Relaxed structures: Pd3Te4

In Pd3Te4, a fraction x of the Te atoms was replaced by Se. Every composition used one cell of 7 atoms with 4 of these sites, and the atoms and the lattice relaxed.

Pd3Te4 (C2/m), relaxed in PBEsol:
{"group": "C2/m", "cell": {"a": 12.899, "b": 4.171, "c": 6.959, "beta": 121.9}, "sites": [["Pd", "2a", 0, 0, 0], ["Pd", "4i", 0.239, 0.5, 0.724], ["Te", "4i", 0.115, 0, 0.4601], ["Te", "4i", 0.1347, 0.5, 0.9774]]}

Pd3Te4 (C2/m), relaxed in HSE06:
{"group": "C2/m", "cell": {"a": 13.123, "b": 4.173, "c": 6.959, "beta": 121.76}, "sites": [["Pd", "2a", 0, 0, 0], ["Pd", "4i", 0.2401, 0.5, 0.7238], ["Te", "4i", 0.1162, 0, 0.4605], ["Te", "4i", 0.1365, 0.5, 0.9803]]}

Pd3Te4 (C2/m), relaxed in HISS:
{"group": "C2/m", "cell": {"a": 13.16, "b": 4.156, "c": 6.942, "beta": 121.77}, "sites": [["Pd", "2a", 0, 0, 0], ["Pd", "4i", 0.2406, 0.5, 0.724], ["Te", "4i", 0.117, 0, 0.4599], ["Te", "4i", 0.1371, 0.5, 0.9805]]}

Pd3Te3Se (Cm), relaxed in PBEsol:
{"group": "Cm", "cell": {"a": 12.837, "b": 4.129, "c": 6.742, "beta": 121.5}, "sites": [["Pd", "2a", 0.2367, 0.5, 0.763], ["Pd", "2a", 0.259, 0, 0.2369], ["Pd", "2a", 0.4991, 0.5, 0.9827], ["Se", "2a", 0.1226, 0, 0.784], ["Te", "2a", 0.1302, 0.5, 0.2903], ["Te", "2a", 0.36, 0, 0.7013], ["Te", "2a", 0.3924, 0.5, 0.2417]]}

Pd3Te3Se (Cm), relaxed in HISS:
{"group": "Cm", "cell": {"a": 12.99, "b": 4.098, "c": 6.731, "beta": 119.92}, "sites": [["Pd", "2a", 0.2391, 0.5, 0.7648], ["Pd", "2a", 0.2568, 0, 0.2346], ["Pd", "2a", 0.4988, 0.5, 0.9829], ["Se", "2a", 0.1274, 0, 0.7956], ["Te", "2a", 0.1316, 0.5, 0.2939], ["Te", "2a", 0.3572, 0, 0.6947], ["Te", "2a", 0.3891, 0.5, 0.2334]]}

Pd3Te2Se2 (Cm), relaxed in PBEsol:
{"group": "Cm", "cell": {"a": 12.585, "b": 4.022, "c": 6.679, "beta": 120.57}, "sites": [["Pd", "2a", 0.2403, 0.5, 0.7197], ["Pd", "2a", 0.2679, 0, 0.2876], ["Pd", "2a", 0.4978, 0.5, 0.9925], ["Se", "2a", 0.3636, 0, 0.0164], ["Se", "2a", 0.3835, 0.5, 0.5426], ["Te", "2a", 0.1071, 0, 0.4556], ["Te", "2a", 0.1399, 0.5, 0.9856]]}

Pd3Te2Se2 (Cm), relaxed in HSE06:
{"group": "Cm", "cell": {"a": 12.898, "b": 4.011, "c": 6.667, "beta": 120.39}, "sites": [["Pd", "2a", 0.0015, 0, 0.0085], ["Pd", "2a", 0.2348, 0.5, 0.7129], ["Pd", "2a", 0.2575, 0, 0.2785], ["Se", "2a", 0.1185, 0, 0.4573], ["Se", "2a", 0.1393, 0.5, 0.9854], ["Te", "2a", 0.3589, 0, 0.0136], ["Te", "2a", 0.3895, 0.5, 0.5438]]}

Pd3Te2Se2 (Cm), relaxed in HISS:
{"group": "Cm", "cell": {"a": 12.971, "b": 3.994, "c": 6.642, "beta": 120.48}, "sites": [["Pd", "2a", 0.0012, 0, 0.0091], ["Pd", "2a", 0.2355, 0.5, 0.7135], ["Pd", "2a", 0.2567, 0, 0.2775], ["Se", "2a", 0.1199, 0, 0.4562], ["Se", "2a", 0.1399, 0.5, 0.9845], ["Te", "2a", 0.3587, 0, 0.0146], ["Te", "2a", 0.3881, 0.5, 0.5447]]}

Pd3TeSe3 (Cm), relaxed in PBEsol:
{"group": "Cm", "cell": {"a": 12.644, "b": 3.965, "c": 6.459, "beta": 120.52}, "sites": [["Pd", "2a", 0.2388, 0.5, 0.7087], ["Pd", "2a", 0.2649, 0, 0.29], ["Pd", "2a", 0.4966, 0.5, 0.0069], ["Se", "2a", 0.1174, 0, 0.4586], ["Se", "2a", 0.3587, 0, 0.0154], ["Se", "2a", 0.3897, 0.5, 0.5448], ["Te", "2a", 0.1338, 0.5, 0.9755]]}

Pd3TeSe3 (Cm), relaxed in HISS:
{"group": "Cm", "cell": {"a": 12.85, "b": 3.918, "c": 6.457, "beta": 118.35}, "sites": [["Pd", "2a", 0.2425, 0.5, 0.7671], ["Pd", "2a", 0.2614, 0, 0.2383], ["Pd", "2a", 0.4982, 0.5, 0.9911], ["Se", "2a", 0.1269, 0, 0.7967], ["Se", "2a", 0.3532, 0, 0.6893], ["Se", "2a", 0.385, 0.5, 0.2224], ["Te", "2a", 0.1329, 0.5, 0.2951]]}

Pd3Se4 (C2/m), relaxed in PBEsol:
{"group": "C2/m", "cell": {"a": 12.401, "b": 3.845, "c": 6.344, "beta": 118.92}, "sites": [["Pd", "2a", 0, 0, 0], ["Pd", "4i", 0.2359, 0.5, 0.7123], ["Se", "4i", 0.1107, 0, 0.4564], ["Se", "4i", 0.1399, 0.5, 0.9885]]}

Pd3Se4 (C2/m), relaxed in HSE06:
{"group": "C2/m", "cell": {"a": 12.847, "b": 3.833, "c": 6.345, "beta": 119.24}, "sites": [["Pd", "2a", 0, 0, 0], ["Pd", "4i", 0.2397, 0.5, 0.7178], ["Se", "4i", 0.1178, 0, 0.4567], ["Se", "4i", 0.1409, 0.5, 0.9855]]}

Pd3Se4 (C2/m), relaxed in HISS:
{"group": "C2/m", "cell": {"a": 12.931, "b": 3.819, "c": 6.296, "beta": 118.66}, "sites": [["Pd", "2a", 0, 0, 0], ["Pd", "4i", 0.2413, 0.5, 0.761], ["Se", "4i", 0.1219, 0, 0.7875], ["Se", "4i", 0.1405, 0.5, 0.299]]}
